Relaxed structures: Cu2CoCrO4

In Cu2CoCrO4, one Cr atom in 4 was replaced by V or Ga. All runs used one cell of 32 atoms, in which the atoms and the lattice relaxed.

Cu2CoCrO4 (C2/m), spin-polarized, relaxed in HSE06:
{"group": "C2/m", "cell": {"a": 5.012, "b": 2.914, "c": 11.327, "beta": 90.07}, "sites": [["Co", "2a", 0, 0, 0], ["Cr", "2c", 0, 0, 0.5], ["Cu", "4i", 0.1653, 0.5, 0.7544], ["O", "4i", 0.1651, 0.5, 0.591], ["O", "4i", 0.1659, 0.5, 0.9173]]}

Cu2CoCrO4 (C2/m), spin-polarized, relaxed in r2SCAN+rVV10:
{"group": "C2/m", "cell": {"a": 4.952, "b": 2.893, "c": 11.347, "beta": 90.15}, "sites": [["Co", "2a", 0, 0, 0], ["Cr", "2c", 0, 0, 0.5], ["Cu", "4i", 0.1644, 0.5, 0.755], ["O", "4i", 0.1644, 0.5, 0.5927], ["O", "4i", 0.1652, 0.5, 0.916]]}

V substituting for Cr in Cu2CoCrO4 (C2/m), 1 in 4, spin-polarized, relaxed in HSE06:
{"group": "C2/m", "cell": {"a": 10.053, "b": 5.823, "c": 12.382, "beta": 113.63}, "sites": [["Co", "4g", 0, 0.25, 0], ["Co", "4i", 0.25, 0.5, 0], ["Cr", "2c", 0, 0, 0.5], ["Cr", "4f", 0.25, 0.25, 0.5], ["Cu", "4i", 0.203, 0, 0.2449], ["Cu", "4i", 0.2059, 0.5, 0.2456], ["Cu", "8j", 0.0453, 0.2484, 0.7549], ["O", "4i", 0.1238, 0, 0.0823], ["O", "4i", 0.1239, 0.5, 0.0826], ["O", "4i", 0.2118, 0, 0.591], ["O", "4i", 0.2175, 0.5, 0.5926], ["O", "8j", 0.0377, 0.2499, 0.4084], ["O", "8j", 0.1262, 0.25, 0.9176], ["V", "2d", 0, 0.5, 0.5]]}

V substituting for Cr in Cu2CoCrO4 (C2/m), 1 in 4, spin-polarized, relaxed in PBEsol:
{"group": "C2/m", "cell": {"a": 9.778, "b": 5.734, "c": 12.392, "beta": 112.79}, "sites": [["Co", "4g", 0, 0.25, 0], ["Co", "4i", 0.2499, 0.5, 0.9999], ["Cr", "2c", 0, 0, 0.5], ["Cr", "4f", 0.25, 0.25, 0.5], ["Cu", "4i", 0.2013, 0, 0.2437], ["Cu", "4i", 0.2044, 0.5, 0.2445], ["Cu", "8j", 0.0474, 0.2462, 0.7563], ["O", "4i", 0.1238, 0.5, 0.0839], ["O", "4i", 0.1238, 0, 0.0835], ["O", "4i", 0.2143, 0, 0.5934], ["O", "4i", 0.2184, 0.5, 0.5953], ["O", "8j", 0.0348, 0.25, 0.4052], ["O", "8j", 0.1263, 0.2501, 0.9165], ["V", "2d", 0, 0.5, 0.5]]}

V substituting for Cr in Cu2CoCrO4 (C2/m), 1 in 4, spin-polarized, relaxed in r2SCAN:
{"group": "C2/m", "cell": {"a": 9.976, "b": 5.796, "c": 12.391, "beta": 113.3}, "sites": [["Co", "4g", 0, 0.25, 0], ["Co", "4i", 0.25, 0.5, 0], ["Cr", "2c", 0, 0, 0.5], ["Cr", "4f", 0.25, 0.25, 0.5], ["Cu", "4i", 0.2019, 0, 0.2442], ["Cu", "4i", 0.2057, 0.5, 0.245], ["Cu", "8j", 0.0462, 0.2469, 0.7555], ["O", "4i", 0.1241, 0, 0.0835], ["O", "4i", 0.1243, 0.5, 0.0839], ["O", "4i", 0.2127, 0, 0.5923], ["O", "4i", 0.2186, 0.5, 0.5944], ["O", "8j", 0.0366, 0.2503, 0.4068], ["O", "8j", 0.1259, 0.25, 0.9164], ["V", "2d", 0, 0.5, 0.5]]}

V substituting for Cr in Cu2CoCrO4 (C2/m), 1 in 4, spin-polarized, relaxed in r2SCAN+rVV10 (doubtful):
{"group": "C2/m", "cell": {"a": 10.101, "b": 5.82, "c": 12.399, "beta": 113.74}, "sites": [["Co", "4g", 0, 0.25, 0], ["Co", "4i", 0.2497, 0.5, 0.9996], ["Cr", "2c", 0, 0, 0.5], ["Cr", "4f", 0.25, 0.25, 0.5], ["Cu", "4i", 0.1954, 0, 0.2452], ["Cu", "4i", 0.1988, 0.5, 0.2459], ["Cu", "8j", 0.038, 0.2467, 0.754], ["O", "4i", 0.1201, 0, 0.0854], ["O", "4i", 0.1203, 0.5, 0.0857], ["O", "4i", 0.212, 0, 0.5915], ["O", "4i", 0.2172, 0.5, 0.5931], ["O", "8j", 0.0377, 0.2506, 0.4083], ["O", "8j", 0.1178, 0.2499, 0.9135], ["V", "2d", 0, 0.5, 0.5]]}

Ga substituting for Cr in Cu2CoCrO4 (C2/m), 1 in 4, spin-polarized, relaxed in HSE06:
{"group": "C2/m", "cell": {"a": 10.056, "b": 5.827, "c": 12.38, "beta": 113.9}, "sites": [["Co", "4g", 0, 0.25, 0], ["Co", "4i", 0.25, 0.5, 0.9999], ["Cr", "2c", 0, 0, 0.5], ["Cr", "4f", 0.25, 0.25, 0.5], ["Cu", "4i", 0.2055, 0, 0.2458], ["Cu", "4i", 0.2056, 0.5, 0.2456], ["Cu", "8j", 0.044, 0.2497, 0.7544], ["Ga", "2d", 0, 0.5, 0.5], ["O", "4i", 0.1243, 0.5, 0.0825], ["O", "4i", 0.1244, 0, 0.0827], ["O", "4i", 0.212, 0.5, 0.5904], ["O", "4i", 0.2126, 0, 0.5909], ["O", "8j", 0.0375, 0.2507, 0.4092], ["O", "8j", 0.1256, 0.2499, 0.9174]]}

Ga substituting for Cr in Cu2CoCrO4 (C2/m), 1 in 4, spin-polarized, relaxed in PBEsol:
{"group": "C2/m", "cell": {"a": 9.921, "b": 5.781, "c": 12.332, "beta": 113.55}, "sites": [["Co", "4g", 0, 0.2499, 0], ["Co", "4i", 0.2499, 0.5, 0.9998], ["Cr", "2c", 0, 0, 0.5], ["Cr", "4f", 0.25, 0.25, 0.5], ["Cu", "4i", 0.204, 0.5, 0.2443], ["Cu", "4i", 0.204, 0, 0.2448], ["Cu", "8j", 0.0448, 0.2496, 0.7556], ["Ga", "2d", 0, 0.5, 0.5], ["O", "4i", 0.1242, 0.5, 0.083], ["O", "4i", 0.1245, 0, 0.0834], ["O", "4i", 0.2139, 0.5, 0.5916], ["O", "4i", 0.2142, 0, 0.5931], ["O", "8j", 0.0365, 0.2499, 0.4074], ["O", "8j", 0.1256, 0.2497, 0.9169]]}

Ga substituting for Cr in Cu2CoCrO4 (C2/m), 1 in 4, spin-polarized, relaxed in r2SCAN:
{"group": "C2/m", "cell": {"a": 10.013, "b": 5.812, "c": 12.38, "beta": 113.77}, "sites": [["Co", "4g", 0, 0.2499, 0], ["Co", "4i", 0.2499, 0.5, 0.9999], ["Cr", "2c", 0, 0, 0.5], ["Cr", "4f", 0.25, 0.25, 0.5], ["Cu", "4i", 0.205, 0, 0.2454], ["Cu", "4i", 0.2051, 0.5, 0.245], ["Cu", "8j", 0.0443, 0.2496, 0.7549], ["Ga", "2d", 0, 0.5, 0.5], ["O", "4i", 0.1248, 0.5, 0.0836], ["O", "4i", 0.1248, 0, 0.0838], ["O", "4i", 0.2123, 0.5, 0.5912], ["O", "4i", 0.2134, 0, 0.5923], ["O", "8j", 0.0367, 0.2512, 0.4082], ["O", "8j", 0.1251, 0.2499, 0.9163]]}

Ga substituting for Cr in Cu2CoCrO4 (C2/m), 1 in 4, spin-polarized, relaxed in r2SCAN+rVV10:
{"group": "C2/m", "cell": {"a": 9.963, "b": 5.787, "c": 12.362, "beta": 113.67}, "sites": [["Co", "4g", 0, 0.2499, 0], ["Co", "4i", 0.25, 0.5, 0.9999], ["Cr", "2c", 0, 0, 0.5], ["Cr", "4f", 0.25, 0.25, 0.5], ["Cu", "4i", 0.205, 0, 0.2454], ["Cu", "4i", 0.2051, 0.5, 0.2449], ["Cu", "8j", 0.0444, 0.2497, 0.755], ["Ga", "2d", 0, 0.5, 0.5], ["O", "4i", 0.1248, 0.5, 0.0838], ["O", "4i", 0.1249, 0, 0.084], ["O", "4i", 0.2124, 0.5, 0.5914], ["O", "4i", 0.2136, 0, 0.5926], ["O", "8j", 0.0365, 0.2512, 0.4079], ["O", "8j", 0.1251, 0.2499, 0.9162]]}
